Relaxed structures: Ga2GeTe

Biaxial strain was applied to Ga2GeTe in the (001) plane. Positive strain is tensile. Indices refer to the conventional cell of the ordered crystal (I-42d). The atoms and the rest of the lattice relaxed, so that the only stress is the imposed one.

Ga2GeTe (I-42d), relaxed in optPBE-vdW (VASP):
{"group": "I-42d", "cell": {"a": 6.074, "c": 12.172}, "sites": [["Ga", "8d", 0.2051, 0.75, 0.125], ["Ge", "4a", 0, 0, 0], ["Te", "4b", 0, 0, 0.5]]}

Ga2GeTe (I-42d), relaxed in CAM-B3LYP (our DFT code):
{"group": "I-42d", "cell": {"a": 5.978, "c": 11.966}, "sites": [["Ga", "8d", 0.2047, 0.75, 0.125], ["Ge", "4a", 0, 0, 0], ["Te", "4b", 0, 0, 0.5]]}

Ga2GeTe (I-42d), relaxed in LDA (CP2K):
{"group": "I-42d", "cell": {"a": 5.886, "c": 11.802}, "sites": [["Ga", "8d", 0.206, 0.75, 0.125], ["Ge", "4a", 0, 0, 0], ["Te", "4b", 0, 0, 0.5]]}

Ga2GeTe (I-42d), +1% biaxial strain in the (001) plane, relaxed in r2SCAN (our DFT code):
{"group": "I-42d", "cell": {"a": 6.021, "c": 11.836}, "sites": [["Ga", "8d", 0.2054, 0.75, 0.125], ["Ge", "4a", 0, 0, 0], ["Te", "4b", 0, 0, 0.5]]}

Ga2GeTe (I-42d), +1% biaxial strain in the (001) plane, relaxed in PBEsol (our DFT code):
{"group": "I-42d", "cell": {"a": 6.0, "c": 11.8}, "sites": [["Ga", "8d", 0.2072, 0.75, 0.125], ["Ge", "4a", 0, 0, 0], ["Te", "4b", 0, 0, 0.5]]}

Ga2GeTe (I-42d), +1% biaxial strain in the (001) plane, relaxed in optPBE-vdW (VASP):
{"group": "I-42d", "cell": {"a": 6.135, "c": 12.065}, "sites": [["Ga", "8d", 0.2053, 0.75, 0.125], ["Ge", "4a", 0, 0, 0], ["Te", "4b", 0, 0, 0.5]]}

Ga2GeTe (I-42d), +1% biaxial strain in the (001) plane, relaxed in CAM-B3LYP (our DFT code):
{"group": "I-42d", "cell": {"a": 6.037, "c": 11.875}, "sites": [["Ga", "8d", 0.2046, 0.75, 0.125], ["Ge", "4a", 0, 0, 0], ["Te", "4b", 0, 0, 0.5]]}

Ga2GeTe (I-42d), +1% biaxial strain in the (001) plane, relaxed in HSE06 (our DFT code):
{"group": "I-42d", "cell": {"a": 6.039, "c": 11.88}, "sites": [["Ga", "8d", 0.2066, 0.75, 0.125], ["Ge", "4a", 0, 0, 0], ["Te", "4b", 0, 0, 0.5]]}

Ga2GeTe (I-42d), +2% biaxial strain in the (001) plane, relaxed in r2SCAN (our DFT code):
{"group": "I-42d", "cell": {"a": 6.081, "c": 11.733}, "sites": [["Ga", "8d", 0.2054, 0.75, 0.125], ["Ge", "4a", 0, 0, 0], ["Te", "4b", 0, 0, 0.5]]}

Ga2GeTe (I-42d), +2% biaxial strain in the (001) plane, relaxed in PBEsol (our DFT code):
{"group": "I-42d", "cell": {"a": 6.059, "c": 11.69}, "sites": [["Ga", "8d", 0.2073, 0.75, 0.125], ["Ge", "4a", 0, 0, 0], ["Te", "4b", 0, 0, 0.5]]}

Ga2GeTe (I-42d), +2% biaxial strain in the (001) plane, relaxed in optPBE-vdW (VASP):
{"group": "I-42d", "cell": {"a": 6.196, "c": 11.959}, "sites": [["Ga", "8d", 0.2055, 0.75, 0.125], ["Ge", "4a", 0, 0, 0], ["Te", "4b", 0, 0, 0.5]]}

Ga2GeTe (I-42d), +2% biaxial strain in the (001) plane, relaxed in CAM-B3LYP (our DFT code):
{"group": "I-42d", "cell": {"a": 6.097, "c": 11.783}, "sites": [["Ga", "8d", 0.2045, 0.75, 0.125], ["Ge", "4a", 0, 0, 0], ["Te", "4b", 0, 0, 0.5]]}

Ga2GeTe (I-42d), +2% biaxial strain in the (001) plane, relaxed in HSE06 (our DFT code):
{"group": "I-42d", "cell": {"a": 6.099, "c": 11.779}, "sites": [["Ga", "8d", 0.2067, 0.75, 0.125], ["Ge", "4a", 0, 0, 0], ["Te", "4b", 0, 0, 0.5]]}

Ga2GeTe (I-42d), +3% biaxial strain in the (001) plane, relaxed in r2SCAN (our DFT code):
{"group": "I-42d", "cell": {"a": 6.141, "c": 11.628}, "sites": [["Ga", "8d", 0.2055, 0.75, 0.125], ["Ge", "4a", 0, 0, 0], ["Te", "4b", 0, 0, 0.5]]}

Ga2GeTe (I-42d), +3% biaxial strain in the (001) plane, relaxed in PBEsol (our DFT code):
{"group": "I-42d", "cell": {"a": 6.119, "c": 11.58}, "sites": [["Ga", "8d", 0.2076, 0.75, 0.125], ["Ge", "4a", 0, 0, 0], ["Te", "4b", 0, 0, 0.5]]}

Ga2GeTe (I-42d), +3% biaxial strain in the (001) plane, relaxed in optPBE-vdW (VASP):
{"group": "I-42d", "cell": {"a": 6.257, "c": 11.851}, "sites": [["Ga", "8d", 0.2057, 0.75, 0.125], ["Ge", "4a", 0, 0, 0], ["Te", "4b", 0, 0, 0.5]]}

Ga2GeTe (I-42d), +3% biaxial strain in the (001) plane, relaxed in CAM-B3LYP (our DFT code):
{"group": "I-42d", "cell": {"a": 6.157, "c": 11.69}, "sites": [["Ga", "8d", 0.2044, 0.75, 0.125], ["Ge", "4a", 0, 0, 0], ["Te", "4b", 0, 0, 0.5]]}

Ga2GeTe (I-42d), +3% biaxial strain in the (001) plane, relaxed in HSE06 (our DFT code):
{"group": "I-42d", "cell": {"a": 6.159, "c": 11.676}, "sites": [["Ga", "8d", 0.2067, 0.75, 0.125], ["Ge", "4a", 0, 0, 0], ["Te", "4b", 0, 0, 0.5]]}

Ga2GeTe (I-42d), +3% biaxial strain in the (001) plane, relaxed in LDA (CP2K):
{"group": "I-42d", "cell": {"a": 6.063, "c": 11.479}, "sites": [["Ga", "8d", 0.2066, 0.75, 0.125], ["Ge", "4a", 0, 0, 0], ["Te", "4b", 0, 0, 0.5]]}

Ga2GeTe (I-42d), +3% biaxial strain in the (001) plane, other dimensions held, relaxed in r2SCAN (our DFT code):
{"group": "I-42d", "cell": {"a": 6.141, "c": 11.939}, "sites": [["Ga", "8d", 0.2046, 0.75, 0.125], ["Ge", "4a", 0, 0, 0], ["Te", "4b", 0, 0, 0.5]]}

Ga2GeTe (I-42d), +3% biaxial strain in the (001) plane, other dimensions held, relaxed in PBEsol (our DFT code):
{"group": "I-42d", "cell": {"a": 6.119, "c": 11.909}, "sites": [["Ga", "8d", 0.2068, 0.75, 0.125], ["Ge", "4a", 0, 0, 0], ["Te", "4b", 0, 0, 0.5]]}

Ga2GeTe (I-42d), +3% biaxial strain in the (001) plane, other dimensions held, relaxed in optPBE-vdW (VASP):
{"group": "I-42d", "cell": {"a": 6.257, "c": 12.173}, "sites": [["Ga", "8d", 0.205, 0.75, 0.125], ["Ge", "4a", 0, 0, 0], ["Te", "4b", 0, 0, 0.5]]}

Ga2GeTe (I-42d), +3% biaxial strain in the (001) plane, other dimensions held, relaxed in CAM-B3LYP (our DFT code):
{"group": "I-42d", "cell": {"a": 6.157, "c": 11.967}, "sites": [["Ga", "8d", 0.2036, 0.75, 0.125], ["Ge", "4a", 0, 0, 0], ["Te", "4b", 0, 0, 0.5]]}

Ga2GeTe (I-42d), +3% biaxial strain in the (001) plane, other dimensions held, relaxed in HSE06 (our DFT code):
{"group": "I-42d", "cell": {"a": 6.159, "c": 11.981}, "sites": [["Ga", "8d", 0.2059, 0.75, 0.125], ["Ge", "4a", 0, 0, 0], ["Te", "4b", 0, 0, 0.5]]}
